Relaxed structures: HgIn

In HgIn, every In atom was replaced by Zn, Cd or Pb. Each began in the structure of HgIn, and the atoms and the lattice relaxed within its symmetry.

HgIn (R-3m), relaxed in LDA (VASP):
{"group": "R-3m", "cell": {"a": 3.557, "c": 12.955}, "sites": [["Hg", "3a", 0, 0, 0], ["In", "3b", 0, 0, 0.5]]}

HgZn (R-3m), unstable to distortion according to a learned potential, relaxed in PBE (Quantum ESPRESSO) (doubtful):
{"group": "R-3m", "cell": {"a": 3.46, "c": 12.298}, "sites": [["Hg", "3a", 0, 0, 0], ["Zn", "3b", 0, 0, 0.5]]}

HgZn (R-3m), unstable to distortion according to a learned potential, relaxed in LDA (VASP) (doubtful: it relaxed to a cell whose proportions differ from the given one's by over 8%):
{"group": "R-3m", "cell": {"a": 3.209, "c": 12.346}, "sites": [["Hg", "3a", 0, 0, 0], ["Zn", "3b", 0, 0, 0.5]]}

HgCd (R-3m), relaxed in PBE (Quantum ESPRESSO):
{"group": "R-3m", "cell": {"a": 3.547, "c": 13.621}, "sites": [["Cd", "3b", 0, 0, 0.5], ["Hg", "3a", 0, 0, 0]]}

HgCd (R-3m), relaxed in LDA (VASP):
{"group": "R-3m", "cell": {"a": 3.303, "c": 13.498}, "sites": [["Cd", "3b", 0, 0, 0.5], ["Hg", "3a", 0, 0, 0]]}

HgPb (R-3m), unstable to distortion according to a learned potential, relaxed in PBE (Quantum ESPRESSO):
{"group": "R-3m", "cell": {"a": 3.552, "c": 15.866}, "sites": [["Hg", "3a", 0, 0, 0], ["Pb", "3b", 0, 0, 0.5]]}

HgPb (R-3m), unstable to distortion according to a learned potential, relaxed in LDA (VASP):
{"group": "R-3m", "cell": {"a": 3.45, "c": 15.041}, "sites": [["Hg", "3a", 0, 0, 0], ["Pb", "3b", 0, 0, 0.5]]}

HgPb (R-3m), held on the lattice of HgIn, relaxed in PBE (Quantum ESPRESSO):
{"group": "R-3m", "cell": {"a": 3.681, "c": 13.922}, "sites": [["Hg", "3a", 0, 0, 0], ["Pb", "3b", 0, 0, 0.5]]}

HgPb (R-3m), held on the lattice of HgIn, relaxed in LDA (VASP):
{"group": "R-3m", "cell": {"a": 3.558, "c": 12.952}, "sites": [["Hg", "3a", 0, 0, 0], ["Pb", "3b", 0, 0, 0.5]]}
